Relaxed structures: La2O3

Superlattices of La2O3 and Y2O3 were built with (0001) interfaces. Each has n planes of La and then n of Y, and n was varied. Each stands free: its atoms and lattice relaxed, so the two kinds of layer share one in-plane lattice. The two pure crystals are given unstrained, in the same structure.

LaYO3 (P3m1), 1 + 1 superlattice, relaxed in PBEsol (VASP):
{"group": "P3m1", "cell": {"a": 3.779, "c": 5.913}, "sites": [["La", "1c", "2/3", "1/3", 0.2316], ["O", "1a", 0, 0, 0.3666], ["O", "1b", "1/3", "2/3", 0.9981], ["O", "1c", "2/3", "1/3", 0.6643], ["Y", "1a", 0, 0, 0.7394]]}

LaYO3 (P-3m1), 2 + 2 superlattice, relaxed in PBEsol (VASP):
{"group": "P-3m1", "cell": {"a": 3.783, "c": 11.773}, "sites": [["La", "2d", "1/3", "2/3", 0.1312], ["O", "1a", 0, 0, 0], ["O", "1b", 0, 0, 0.5], ["O", "2d", "1/3", "2/3", 0.3382], ["O", "2d", "1/3", "2/3", 0.8082], ["Y", "2d", "1/3", "2/3", 0.6157]]}
